Sr2Mg4CuAu (Amm2)

This crystal was modelled from SrMg2Au (Cmcm) by making a 1 + 1 superlattice of Au and Cu (001) planes.

Method
The geometry is from r2SCAN (VASP, 500 eV cutoff) under symmetry constraints. Values from PBEsol (GPAW) and the machine-learned potential PET-MAD-S 1.6 follow a separate relaxation.

Computing times, on virtual CPUs of a shared AMD EPYC server
Method | k-points | One run
r2SCAN (VASP) | 10×10×5 | not given
r2SCAN (GPAW) | 10×10×5 | 11 min on 8 CPUs
PBEsol (GPAW) | 10×10×5 | 3.5 min on 8 CPUs
LAK (VASP) | 10×10×5 | not given
PET-MAD-S 1.6 | n/a | under 1 s on 1 CPU
One run is the wall time to compute the 8-atom cell from scratch, at fixed geometry with those k-points, plus any analysis of its bands, orbitals and charges, which differs between methods.

The density of states is a broadened average over interpolated bands, and can be 20% or more from the value at the Fermi level itself. The k-mesh alone can make changes of about 3% in the density of states, so its trend here is hardly resolved.

Structure
The crystal is orthorhombic (Amm2). Its primitive cell in extended XYZ format, in Å:
8
Lattice="1.6046 -4.0676 0 -6.0813 -0.0487 0 0 0 -8.2953" pbc="T T T"
Mg -3.539 -1.396 -7.779
Mg -0.945 -2.723 -0.467
Mg -0.945 -2.723 -3.681
Mg -3.539 -1.396 -4.664
Sr -0.529 -0.209 -6.221
Sr -3.928 -3.9 -2.074
Cu -2.049 -3.159 -6.221
Au -2.432 -0.959 -2.074

Properties
Property | Method and value
Formation energy (eV/atom) | r2SCAN gives −0.301, PBEsol gives −0.292, PET-MAD-S 1.6 gives −0.300
Volume per atom (Å³) | r2SCAN gives 25.73, PBEsol gives 24.98, PET-MAD-S 1.6 gives 25.74
Bulk modulus (GPa) | PET-MAD-S 1.6 gives 36
Density of states within 0.4 eV of E_F (states/eV per atom) | r2SCAN gives 0.51, PBEsol gives 0.54

It has no band gap in r2SCAN.

Stability
At 0 K, PET-MAD-S 1.6 finds no imaginary vibration in a supercell of 32 atoms.